Ba4ZnAl (P4/mmm)

This crystal was derived from Ca4ZnAl (P4/mmm) by replacing Ca by Ba.

Method
The geometry is from r2SCAN (our DFT code, 500 eV cutoff) under symmetry constraints. Values from PBEsol (our DFT code) follow a separate relaxation.

Computing times, on virtual CPUs of a shared Intel Xeon server
Method | k-points | One run
r2SCAN (our DFT code) | 9×9×3 | 36 s on 1 CPU
PBEsol (our DFT code) | 9×9×3 | 42 s on 1 CPU
SCAN (VASP) | 9×9×3 | not given
HSE06 (our DFT code) | 7×7×3 | 77 s on 4 CPUs
One run is the wall time to compute the 6-atom cell from scratch, at fixed geometry with those k-points, plus any analysis of its bands, orbitals and charges, which differs between methods.

The plasma energy is the unscreened one, from the bands' slopes on the Fermi surface, which was sampled on a fine grid of its own, and not on the k-mesh. It is not the plasmon's energy, which is shifted by transitions between bands. Among metals that have been measured, Drude fits to optical data mostly come within 10% of such values for simple and noble metals. They are up to about 40% lower for transition metals and their compounds, and lower still for strongly correlated ones. The mean over directions is a root mean square, and can be far from the value in any one direction: here the values in the basal plane and along c differ by a factor of up to 1.9. The resistivity is only the part that phonons cause in a perfect, ordered crystal, by the Boltzmann equation with harmonic phonons and no thermal expansion. In tests, half of 74 compounds measured 1.1 to 2 times r2SCAN's value, or 1.2 to 2.1 times PBEsol's, in part from their defects. A quarter measured more, carbides often several times as much, and a few about a third less than was computed. The mean over directions is the inverse of the mean conductivity, and is near a polycrystal's value.

Structure
The crystal is tetragonal (P4/mmm). Its primitive cell in fractional coordinates:
a, b, c = 4.18, 4.18, 15.443 Å; α, β, γ = 90°, 90°, 90°
Al 0.5 0.5 0.5
Ba 0 0 0.3738
Ba 0 0 0.6262
Ba 0.5 0.5 0.1231
Ba 0.5 0.5 0.8769
Zn 0 0 0

Properties
Method | Formation energy (eV/atom) | Volume per atom (Å³) | Resistivity from phonons at 300 K (mean over directions), in μΩ cm | Drude plasma energy (mean over directions), in eV
r2SCAN | −0.139 | 44.96 | 45.8 | 2.85
PBEsol | −0.112 | 41.18 | 50.3 | 2.86

It has no band gap in r2SCAN. It has none in HSE06 either.

Stability
At 0 K, r2SCAN finds no imaginary vibration in a supercell of 108 atoms.